Computed properties of InGa5Al2O12 (P1)

InGa5Al2O12 was built from In3AlO6 (R-3) by replacing 83.3% of the In by Ga in an ordered pattern. The last HSE06 run on this cell left a force of 0.09 eV/Å, so it isn't at rest in the electronic state that this run found.

We optimised the atoms and lattice with plane-wave HSE06. For comparison we relaxed it with the machine-learned potential MACE-MPA-0 and PBEsol.

Computing times, on virtual CPUs of a shared AMD EPYC server
Method | k-points | One run
HSE06 | 3×3×3 | 2.4 min on 1 CPU
PBEsol | 4×4×4 | 54 s on 1 CPU
r2SCAN | 4×4×4 | 90 s on 1 CPU
MACE-MPA-0 | n/a | under 1 s on 1 CPU
One run is the wall time to compute the 20-atom cell from scratch, at fixed geometry with those k-points, plus any analysis of its bands, orbitals and charges, which differs between methods. Semilocal runs correct the energies, forces and stresses of HSE06 for a coarse k-mesh, and a single run's time leaves them out.

The HSE06 k-mesh is coarse, which can put its gap about 0.05 eV off.

The crystal is triclinic (P1). Its primitive cell in extended XYZ format, in Å:
20
Lattice="4.243 2.4683 3.353 -4.1598 2.3725 3.3181 -0.0414 -4.7539 3.2722" pbc="T T T"
O -0.638 1.562 4.109
O 0.766 -1.416 5.967
O -0.996 -1.154 3.927
O 1.014 1.36 5.992
O 1.599 -0.124 3.944
O -1.544 0.176 6.029
O 3.572 -0.921 5.459
O -3.519 1.035 4.517
O -0.821 3.653 5.487
O 0.945 -3.618 4.404
O -2.849 -2.542 5.297
O 2.754 2.533 4.516
Al 0.08 4.812 6.659
Al 0.035 0.058 5.002
In -0.779 -2.838 5.347
Ga 0.789 2.921 4.578
Ga 2.9 0.857 5.427
Ga -2.913 -0.761 4.503
Ga -2.093 2.101 5.419
Ga 2.176 -2.026 4.551

Property | HSE06 | MACE-MPA-0 | PBEsol
Band gap (eV) | 4.45 | n/a | 2.63
Formation energy (eV/atom) | −2.147 | −2.218 | −2.136
Volume per atom (Å³) | 9.99 | 10.33 | 10.07
Mean static permittivity | n/a | n/a | 14.6
Bulk modulus (GPa) | n/a | 171 | 188

In HSE06 the gap is indirect.

At 0 K, HSE06 finds no imaginary vibration at the zone centre. Its HSE06 energy of mixing from In3AlO6 and Ga3AlO6 in the R-3 structure is +15 meV/atom.